Crystal record: La7Al (Fm-3m)

La7Al was derived from La7In (Fm-3m) by replacing In by Al.

Our DFT code relaxed the cell in r2SCAN, with our DFT code's soft PAW datasets, plane waves to 500 eV, Gaussian smearing of 0.1 eV. That geometry also served for the hybrid HSE06 (our DFT code). A copy was also relaxed with PBEsol (Quantum ESPRESSO) and the machine-learned potential SevenNet-0.

Computing times, on virtual CPUs of a shared AMD EPYC server
Method | k-points | One run
r2SCAN (our DFT code) | 6×6×6 | 38 s on 1 CPU
r2SCAN (VASP) | 6×6×6 | not given
PBEsol (Quantum ESPRESSO) | 6×6×6 | not given
LAK (VASP) | 6×6×6 | not given
mBEEF (VASP) | 6×6×6 | not given
HSE06 (our DFT code) | 5×5×5 | 31 s on 4 CPUs
SevenNet-0 | n/a | under 1 s on 1 CPU
One run is the wall time to compute the 8-atom cell from scratch, at fixed geometry with those k-points, plus any analysis of its bands, orbitals and charges, which differs between methods.

HSE06 tends to make a metal's bands too wide and its moments too large, so a GGA is often nearer to measurement. The density of states is a broadened average over interpolated bands, and can be 20% or more from the value at the Fermi level itself.

Property | r2SCAN | HSE06 | PBEsol | SevenNet-0
Formation energy (eV/atom) | −0.063 | n/a | −0.068 | −0.051
Volume per atom (Å³) | 33.15 | n/a | 31.08 | 33.80
Bulk modulus (GPa) | n/a | n/a | n/a | 27
Density of states at E_F (states/eV per atom) | 1.29 | 0.98 | 1.22 | n/a

It has no band gap in r2SCAN, and the states at the Fermi level are mainly La d. It has none in HSE06 either. LDA in the program GPAW has no result, as it didn't converge within the allowed steps.

At 0 K, SevenNet-0 finds a vibration that is very soft or unstable.

The crystal is cubic, Fm-3m (No. 225), with a = 10.198 Å. Its sites are Al 4b (0, 0, 1/2); La 4a (0, 0, 0), 24d (0, 1/4, 1/4).